Relaxed structures: Sc3Ru2Co

Films of Sc3Ru2Co with (010) faces were cut to different thicknesses. Each has the bulk's composition, and bare surfaces. Indices refer to the conventional cell of the ordered crystal (Cmmm). On the cubic axes of the simpler crystal in which Co and Ru aren't told apart, (010) is of the type {110}. The in-plane lattice was held at the bulk's, and all atoms relaxed.

Sc3Ru2Co (Cmmm), relaxed in r2SCAN:
{"group": "Cmmm", "cell": {"a": 4.473, "b": 13.413, "c": 3.17}, "sites": [["Co", "2c", 0, 0.5, 0.5], ["Ru", "4j", 0, 0.1649, 0.5], ["Sc", "2a", 0, 0, 0], ["Sc", "4i", 0, 0.3343, 0]]}

The (010) surface of Sc3Ru2Co (Cmmm), 6.6 Å film, relaxed in r2SCAN:
6
Lattice="4.4738 0.0015 0 -0.0011 3.1699 0 0 0 17.3942" pbc="T T F"
Sc 0 0 6.477
Ru 2.236 1.586 6.554
Sc 2.237 0.001 8.697
Co -0.001 1.585 8.697
Ru 2.236 1.586 10.84
Sc 0 0 10.917

The (010) surface of Sc3Ru2Co (Cmmm), 6.6 Å film, relaxed in PBEsol:
6
Lattice="4.4384 0.0015 0 -0.001 3.1415 0 0 0 17.3942" pbc="T T F"
Sc 0 0 6.486
Ru 2.219 1.571 6.578
Sc 2.219 0.001 8.697
Co -0.001 1.571 8.697
Ru 2.219 1.571 10.816
Sc 0 0 10.908

The (010) surface of Sc3Ru2Co (Cmmm), 13.3 Å film, relaxed in r2SCAN:
12
Lattice="4.4738 0.0015 0 -0.0011 3.1699 0 0 0 24.0384" pbc="T T F"
Sc 0 0 6.471
Ru 2.236 1.586 6.53
Co -0.001 1.585 8.631
Sc 2.237 0.001 8.681
Sc 0 0 10.899
Ru 2.236 1.586 10.883
Sc 2.237 0.001 13.139
Ru -0.001 1.585 13.156
Sc 0 0 15.358
Co 2.236 1.586 15.408
Ru -0.001 1.585 17.508
Sc 2.237 0.001 17.567

The (010) surface of Sc3Ru2Co (Cmmm), 13.3 Å film, relaxed in PBEsol:
12
Lattice="4.4384 0.0015 0 -0.001 3.1415 0 0 0 24.0384" pbc="T T F"
Sc 0 0 6.505
Ru 2.219 1.571 6.591
Sc 2.219 0.001 8.712
Co -0.001 1.571 8.651
Sc 0 0 10.904
Ru 2.219 1.571 10.897
Sc 2.219 0.001 13.134
Ru -0.001 1.571 13.141
Sc 0 0 15.327
Co 2.219 1.571 15.387
Ru -0.001 1.571 17.448
Sc 2.219 0.001 17.533

The (010) surface of Sc3Ru2Co (Cmmm), 19.9 Å film, relaxed in r2SCAN:
18
Lattice="4.4738 0.0015 0 -0.0011 3.1699 0 0 0 30.6827" pbc="T T F"
Sc 0 0 6.437
Ru 2.236 1.586 6.499
Co -0.001 1.585 8.596
Sc 2.237 0.001 8.65
Sc 0 0 10.874
Ru 2.236 1.586 10.854
Sc 2.237 0.001 13.126
Ru -0.001 1.585 13.136
Sc 0 0 15.341
Co 2.236 1.586 15.341
Ru -0.001 1.585 17.547
Sc 2.237 0.001 17.556
Sc 0 0 19.808
Ru 2.236 1.586 19.829
Sc 2.237 0.001 22.033
Co -0.001 1.585 22.087
Sc 0 0 24.246
Ru 2.236 1.586 24.184

The (010) surface of Sc3Ru2Co (Cmmm), 19.9 Å film, relaxed in PBEsol:
18
Lattice="4.4384 0.0015 0 -0.001 3.1415 0 0 0 30.6827" pbc="T T F"
Sc 0 0 6.501
Ru 2.219 1.571 6.581
Co -0.001 1.571 8.641
Sc 2.219 0.001 8.708
Sc 0 0 10.907
Ru 2.219 1.571 10.896
Sc 2.219 0.001 13.148
Ru -0.001 1.571 13.151
Sc 0 0 15.341
Co 2.219 1.571 15.341
Sc 2.219 0.001 17.535
Ru -0.001 1.571 17.532
Sc 0 0 19.775
Ru 2.219 1.571 19.787
Sc 2.219 0.001 21.975
Co -0.001 1.571 22.042
Ru 2.219 1.571 24.102
Sc 0 0 24.181
